Relaxed structures: Co4Pt5Cu

Films of Co4Pt5Cu were cut with (110) or (101) faces. Each has the bulk's composition, and bare surfaces. Indices refer to the conventional cell of the ordered crystal (P4/mmm). On the tetragonal axes of the simpler crystal in which Co and Cu aren't told apart, (110) is of the type {110} and (101) is of the type {501}. The in-plane lattice was held at the bulk's, and all atoms relaxed.

The (110) surface of Co4Pt5Cu (P4/mmm), 7.6 Å film, spin-polarized, relaxed in r2SCAN:
40
Lattice="18.453 0 0 0 3.8065 0 0 0 18.6673" pbc="T T F"
Pt 0 0 6.483
Pt 3.714 0 6.491
Pt 7.352 0 6.46
Pt 11.101 0 6.46
Pt 14.739 0 6.491
Cu 9.226 1.903 6.466
Co 1.848 1.903 6.57
Co 5.56 1.903 6.561
Co 12.893 1.903 6.561
Co 16.605 1.903 6.57
Co 1.856 0 8.331
Cu 9.226 0 8.317
Co 16.597 0 8.331
Co 5.57 0 8.357
Co 12.883 0 8.357
Pt 0 1.903 8.379
Pt 3.701 1.903 8.381
Pt 7.395 1.903 8.376
Pt 11.058 1.903 8.376
Pt 14.752 1.903 8.381
Pt 0 0 10.288
Pt 3.701 0 10.286
Pt 7.395 0 10.291
Pt 11.058 0 10.291
Pt 14.752 0 10.286
Co 1.856 1.903 10.336
Co 5.57 1.903 10.31
Co 12.883 1.903 10.31
Co 16.597 1.903 10.336
Cu 9.226 1.903 10.351
Co 1.848 0 12.097
Co 5.56 0 12.107
Co 12.893 0 12.107
Co 16.605 0 12.097
Cu 9.226 0 12.201
Pt 0 1.903 12.184
Pt 3.714 1.903 12.176
Pt 7.352 1.903 12.207
Pt 11.101 1.903 12.207
Pt 14.739 1.903 12.176

The (110) surface of Co4Pt5Cu (P4/mmm), 7.6 Å film, spin-polarized, relaxed in PBEsol:
40
Lattice="18.2376 0 0 0 3.7783 0 0 0 18.6673" pbc="T T F"
Pt 0 0 6.537
Pt 3.658 0 6.54
Pt 7.272 0 6.485
Pt 10.966 0 6.485
Pt 14.579 0 6.54
Cu 9.119 1.889 6.483
Co 1.83 1.889 6.628
Co 5.488 1.889 6.632
Co 12.749 1.889 6.632
Co 16.408 1.889 6.628
Co 1.832 0 8.304
Co 5.502 0 8.306
Cu 9.119 0 8.345
Co 12.735 0 8.306
Co 16.406 0 8.304
Pt 0 1.889 8.402
Pt 3.656 1.889 8.405
Pt 7.285 1.889 8.389
Pt 10.952 1.889 8.389
Pt 14.582 1.889 8.405
Pt 0 0 10.266
Pt 3.656 0 10.262
Pt 7.285 0 10.279
Pt 10.952 0 10.279
Pt 14.582 0 10.262
Cu 9.119 1.889 10.323
Co 1.832 1.889 10.363
Co 5.502 1.889 10.362
Co 12.735 1.889 10.362
Co 16.406 1.889 10.363
Co 1.83 0 12.039
Co 5.488 0 12.035
Co 12.749 0 12.035
Co 16.408 0 12.039
Pt 0 1.889 12.13
Pt 3.658 1.889 12.127
Pt 14.579 1.889 12.127
Cu 9.119 0 12.184
Pt 7.272 1.889 12.183
Pt 10.966 1.889 12.183

The (101) surface of Co4Pt5Cu (P4/mmm), 10.6 Å film, spin-polarized, relaxed in r2SCAN:
40
Lattice="18.6482 0 0 0 2.6916 0 0 0 23.0448" pbc="T T F"
Co 1.72 0 6.608
Pt 11.459 1.346 6.721
Pt 14.514 1.346 7.079
Co 5.492 0 7.207
Pt 18.389 1.346 7.384
Cu 9.315 0 7.538
Pt 3.445 1.346 7.873
Co 16.342 0 8.244
Co 12.849 0 8.448
Pt 7.252 1.346 8.421
Co 1.307 0 8.981
Pt 10.815 1.346 9.299
Co 5.143 0 9.538
Pt 14.67 1.346 9.865
Pt 17.745 1.346 10.111
Cu 8.746 0 10.213
Pt 3.047 1.346 10.555
Co 12.457 0 10.914
Pt 6.691 1.346 11.152
Co 0.962 0 11.395
Co 16.119 0 11.65
Pt 10.391 1.346 11.893
Co 4.624 0 12.131
Pt 14.034 1.346 12.49
Cu 8.335 0 12.832
Pt 17.985 1.346 12.934
Pt 2.412 1.346 13.179
Co 11.938 0 13.507
Pt 6.266 1.346 13.746
Co 15.775 0 14.063
Co 4.232 0 14.597
Pt 9.829 1.346 14.624
Co 0.739 0 14.801
Pt 13.636 1.346 15.172
Cu 7.766 0 15.507
Pt 17.34 1.346 15.661
Co 11.589 0 15.838
Pt 2.567 1.346 15.966
Pt 5.622 1.346 16.323
Co 15.362 0 16.436

The (101) surface of Co4Pt5Cu (P4/mmm), 10.6 Å film, spin-polarized, relaxed in PBEsol:
40
Lattice="18.4322 0 0 0 2.6717 0 0 0 23.0448" pbc="T T F"
Pt 11.181 1.336 6.638
Co 1.645 0 6.734
Co 5.401 0 7.234
Pt 14.538 1.336 7.182
Cu 9.102 0 7.506
Pt 18.122 1.336 7.558
Pt 3.399 1.336 7.941
Co 12.641 0 8.262
Pt 7.111 1.336 8.475
Co 16.164 0 8.639
Co 1.35 0 9.079
Pt 10.652 1.336 9.228
Co 5.083 0 9.575
Pt 14.238 1.336 9.818
Cu 8.634 0 10.213
Pt 17.786 1.336 10.217
Pt 3.038 1.336 10.633
Co 12.221 0 10.81
Pt 6.604 1.336 11.192
Co 15.851 0 11.34
Co 1.032 0 11.705
Pt 10.279 1.336 11.853
Co 4.662 0 12.235
Pt 13.845 1.336 12.412
Cu 8.249 0 12.832
Pt 17.529 1.336 12.828
Pt 2.645 1.336 13.227
Co 11.801 0 13.47
Pt 6.231 1.336 13.816
Co 15.533 0 13.966
Co 0.719 0 14.406
Pt 9.773 1.336 14.57
Co 4.243 0 14.783
Pt 13.485 1.336 15.103
Cu 7.781 0 15.539
Pt 17.193 1.336 15.487
Co 11.482 0 15.811
Pt 2.346 1.336 15.862
Co 15.238 0 16.31
Pt 5.702 1.336 16.407
